Tetragonal GeScInTe4 from first principles

This crystal was built from GeBiSbTe4 (I-4m2; itself made from GeSb2Te4 by substitution) by replacing Bi by Sc, then replacing Sb by In.

VASP relaxed the cell in PBE, with PBE PAW potentials (Sc_sv, Ge_d, In_d, Te), a 500 eV cutoff, Gaussian smearing of 0.1 eV. A copy was also relaxed with the machine-learned potential PET-MAD-S 1.6.

Computing times, on virtual CPUs of a shared server
Method | k-points | One run
PBE (VASP) | 8×8×8 | 4.6 min on 2 CPUs
PET-MAD-S 1.6 | n/a | under 1 s on 1 CPU
One run is the wall time to compute the 7-atom cell from scratch, at fixed geometry with those k-points, plus any analysis of its bands, orbitals and charges, which differs between methods.

A machine-learned potential finds that this structure, once disturbed, distorts and gains at least 20 meV per atom. The density of states is a broadened average over interpolated bands, and can be 20% or more from the value at the Fermi level itself.

Formation energy (eV/atom): PBE gives −0.446, PET-MAD-S 1.6 gives −0.566
Volume per atom (Å³): PBE gives 30.83, PET-MAD-S 1.6 gives 30.28
Density of states at E_F (states/eV per atom): PBE gives 0.42

It has no band gap in PBE, and the states at the Fermi level are mainly Te p.

At 0 K, PET-MAD-S 1.6 finds it unstable, with imaginary vibration at the zone centre (down to 77i cm⁻¹).

data_GeScInTe4
_symmetry_space_group_name_H-M 'I-4m2'
_symmetry_Int_Tables_number 119
_cell_length_a 5.96
_cell_length_b 5.96
_cell_length_c 12.149
_cell_angle_alpha 90
_cell_angle_beta 90
_cell_angle_gamma 90
loop_
_atom_site_label
_atom_site_fract_x
_atom_site_fract_y
_atom_site_fract_z
Ge1 0 0 0
In1 0 0 0.5
Te1 0.5 0 0.0083
Te2 0 0 0.2432
Sc1 0.5 0 0.25